Relaxed structures: WNbSe2Te2

One point defect at a time was put into WNbSe2Te2: Te vacancy (next to 3 Nb); Nb-on-Te antisite (next to 3 Nb). The perfect cell has 24 atoms. Its lattice was held, and the atoms relaxed.

A neutral Te vacancy (next to 3 Nb) in WNbSe2Te2 (P3m1), 24-atom cell, relaxed in PBE+D3(BJ) (VASP):
{"group": "P3m1", "cell": {"a": 6.902, "c": 13.204}, "sites": [["Nb", "1a", 0, 0, 0.7653], ["Nb", "3d", 0.0318, 0.5159, 0.7697], ["Se", "1a", 0, 0, 0.114], ["Se", "1c", "2/3", "1/3", 0.8649], ["Se", "3d", 0.1657, 0.3313, 0.8967], ["Se", "3d", 0.5, 0.0001, 0.1133], ["Te", "1a", 0, 0, 0.3755], ["Te", "3d", 0.1666, 0.3332, 0.6178], ["Te", "3d", 0.5007, 0.0013, 0.3761], ["W", "1c", "2/3", "1/3", 0.2345], ["W", "3d", 0.167, 0.334, 0.2353]]}

A neutral Nb-on-Te antisite (next to 3 Nb) in WNbSe2Te2 (P3m1), 24-atom cell, relaxed in PBE+D3(BJ) (VASP):
24
Lattice="3.4509 -5.9772 0 -6.9019 0 0 0 0 -13.2043" pbc="T T T"
Se -6.815 -0.052 -11.754
Se -3.414 -0.032 -11.846
Se -5.089 -2.938 -11.713
Se -1.703 -3.039 -11.644
Nb 1.726 -5.012 -10.197
Nb -1.609 -5.111 -10.057
Nb 0.053 -1.983 -10.076
Nb -3.372 -1.865 -10.039
Te -1.629 -3.086 -8.083
Te -5.095 -2.882 -8.117
Te -0.083 -0.034 -8.123
Nb 0.358 -5.314 -8.044
Te -1.822 -5.029 -4.971
Te 1.574 -5.021 -4.973
Te -3.54 -2.01 -4.98
Te -0.097 -2.023 -4.985
W -1.82 -3.024 -3.124
W 1.624 -3.011 -3.126
W -3.567 -0.042 -3.09
W -0.112 -0.039 -3.125
Se -1.845 -5.012 -1.503
Se 1.622 -5.006 -1.515
Se -3.547 -2.041 -1.503
Se -0.1 -2.025 -1.507
